Trigonal WMoSi2C4 from first principles

The starting structure is that of SiC (P6_3mc), with 1/4 of the Si replaced by W and 1/4 of the Si replaced by Mo in one ordered arrangement.

We optimised the atoms and lattice with plane-wave PBEsol in GPAW, keeping the symmetry. For comparison we relaxed it with the machine-learned potential PET-OMAD-S.

Computing times, on virtual CPUs of a shared server
Method | k-points | One run
PBEsol (GPAW) | 14×14×4 | 2.3 min on 2 CPUs
LAK (VASP) | 14×14×4 | not given
PET-OMAD-S | n/a | under 1 s on 1 CPU
One run is the wall time to compute the 8-atom cell from scratch, at fixed geometry with those k-points, plus any analysis of its bands, orbitals and charges, which differs between methods.

The density of states is a broadened average over interpolated bands, and can be 20% or more from the value at the Fermi level itself. The formation energy's elemental references include diamond-cubic C.

Trigonal, P3m1 (No. 156), with a = 3.091 Å, c = 11.018 Å
C 1c (2/3, 1/3, 0.7529), 1b (1/3, 2/3, 0.2565), 1a (0, 0, 0.5272), 1a (0, 0, 0.9828)
Si 1c (2/3, 1/3, 0.9272), 1a (0, 0, 0.6983)
Mo 1b (1/3, 2/3, 0.4340)
W 1a (0, 0, 0.1731)

Method | Formation energy (eV/atom) | Volume per atom (Å³) | Bulk modulus (GPa) | Density of states at E_F (states/eV per atom)
PBEsol | 0.201 | 11.40 | n/a | 0.39
PET-OMAD-S | 0.191 | 11.46 | 227 | n/a

It has no band gap in PBEsol, and the states at the Fermi level are mainly Mo d and W d.

At 0 K, PET-OMAD-S finds no imaginary vibration in a supercell of 32 atoms. In PBEsol it is unstable against its elements.